Trigonal Ag2Mg2CO from first principles

This crystal was modelled from Li2Mg2CO (R3m; itself made from LiMgN by substitution) by replacing Li by Ag.

PBEsol: plane-wave DFT (VASP), gave the structure
MACE-MPA-0: machine-learned potential, relaxed for itself

Computing times, on virtual CPUs of a shared server
Method | k-points | One run
PBEsol (VASP) | 11×11×11 | 3.7 min on 1 CPU
r2SCAN (VASP) | 11×11×11 | 3.9 min on 4 CPUs
MACE-MPA-0 | n/a | under 1 s on 1 CPU
One run is the wall time to compute the 6-atom cell from scratch, at fixed geometry with those k-points, plus any analysis of its bands, orbitals and charges, which differs between methods.

A machine-learned potential finds that this structure, once disturbed, distorts and gains at least 260 meV per atom. The density of states is a broadened average over interpolated bands, and can be 20% or more from the value at the Fermi level itself. The formation energy's elemental references include diamond-cubic C.

The crystal is trigonal (R3m). Its primitive cell in extended XYZ format, in Å:
6
Lattice="-3.9452 0 0 1.9726 -3.4166 0 1.9726 1.1389 6.2193" pbc="T T T"
Ag 0 -2.278 3.629
Ag -1.973 -1.139 0.933
C 1.973 -1.139 3.2
O 0 0 0.041
Mg 1.973 -1.139 5.43
Mg 0 0 2.315

At 0 K, MACE-MPA-0 finds it unstable, with imaginary vibration at the zone centre (down to 117i cm⁻¹).

Formation energy (eV/atom): PBEsol gives −0.027, MACE-MPA-0 gives −0.091
Volume per atom (Å³): PBEsol gives 13.97, MACE-MPA-0 gives 14.28
Density of states at E_F (states/eV per atom): PBEsol gives 0.23

It has no band gap in PBEsol. Local-orbital PBE in the program CP2K has no result, as it failed a test of convergence.